Mg2MnFe2O5 (P1)

The starting structure is that of Mg3Fe2O5 (Cm), with the Mg on one of its sites replaced by Mn.

VASP relaxed the atoms and the lattice in PBE+U, with PBE PAW potentials (O, Mg, Mn_pv, Fe_pv), a 520 eV cutoff, Gaussian smearing of 0.05 eV, U = 3.9 eV on Mn d, U = 5.3 eV on Fe d and 5×5×3 k-points along the computed cell's own vectors. r2SCAN was run once at that geometry, with no U, from the same starting spins. The spins are collinear and spin–orbit coupling is left out, so no moment has an orbital part. An atom's moment is the part within a sphere round it, so the atoms' moments needn't add up to the cell's. In a test, such moments on V to Ni lay typically 0.2 to 0.4 μB from measured ordered moments. In a test, a search of spin orders like the one below ended with antiparallel spins for three in four known antiferromagnets, and with parallel ones for seven in eight ferromagnets.

Computing times, on virtual CPUs of a shared Intel Xeon server
Method | k-points | Work | Runs | Total CPU time
PBE+U (VASP) | 5×5×3 | 1 cell of 20 atoms, relaxed | 11 | 6.5 h
r2SCAN (VASP) | 5×5×3 | 1 cell of 20 atoms, fixed geometry | 1 | 1.7 h
A total includes any relaxation, mostly from another method's geometry, and further runs for band edges, spin states, other properties or references, whose cells and meshes can differ.

The relaxed crystal lies within 0.1 Å of the higher symmetry Cm. In a test of crystals so near a higher symmetry, about one in twenty had stopped over 1 meV per atom short of its minimum. The PBE+U formation energy is against the pure elements, each relaxed by the same method but with no U on Mn or Fe. It includes the fitted corrections of Wang et al. (2021) that the Materials Project uses: −0.687 eV for each O, −1.668 eV for each Mn and −2.256 eV for each Fe. In a test on known compounds, such values lay typically 0.05 eV per atom from measured enthalpies, and over 0.18 in one case of ten. It doesn't show whether the crystal is stable against other compounds.

The crystal is triclinic (P1). Its 20-atom cell in POSCAR format:
Mg2MnFe2O5
1.0
0.0847 -2.1745 4.8701
4.9065 -2.1747 -0.0069
0.0715 6.4944 4.8574
O Mg Mn Fe
10 4 2 4
Direct
0.0361 0.3921 0.1435
0.7581 0.9853 0.2481
0.3493 0.8 0.0492
0.4411 0.6216 0.3542
0.1599 0.2139 0.4568
0.5361 0.3921 0.6435
0.2581 0.9853 0.7481
0.8493 0.8 0.5492
0.9411 0.6216 0.8542
0.6599 0.2139 0.9568
0.5021 0.998 0.5004
0.6951 0.604 0.0998
0.0021 0.998 0.0004
0.1951 0.604 0.5998
0.4019 0.2036 0.2001
0.9019 0.2036 0.7001
0.7971 0.403 0.4022
0.0991 0.8046 0.3008
0.2971 0.403 0.9022
0.5991 0.8046 0.8008

Spin moments in μB, in the same order of atoms:
PBE+U: 0.00 0.01 0.00 0.01 0.00 0.00 −0.01 0.00 −0.01 0.00 0.00 0.00 0.00 0.00 4.57 −4.57 3.71 −3.70 −3.71 3.70
r2SCAN: 0.00 0.01 0.00 0.01 0.00 0.00 −0.01 0.00 −0.01 0.00 0.00 0.00 0.00 0.00 4.45 −4.45 3.55 −3.59 −3.55 3.59

Net spin moment of the 20-atom cell: PBE+U gives 0.00 μB, r2SCAN gives 0.00 μB
Formation energy: PBE+U gives −2.209 eV/atom
Volume: PBE+U gives 10.34 Å³ per atom

In PBE+U the state given has antiparallel spins that cancel, and a gap at the computed k-points. Its spins started with sizes of 5 μB on Mn and 5 μB on Fe. The cell was doubled to hold this order. The crystal was first relaxed from a start with parallel spins, and two other patterns of signs were then tried at that geometry. The lower lay 27 meV per atom of Fe or Mn below the first state, so it was relaxed in its turn and is the one given. The first had parallel spins, with a net moment of 26.00 μB for this cell. An order that wasn't tried may lie lower. The relaxation kept the symmetry of the atoms and their starting spins. Any distortions of under 0.02 Å were then averaged out. The crystal started in the space group Cm and ended in P1. That change may belong to this one state at 0 K, and need not be seen in a sample.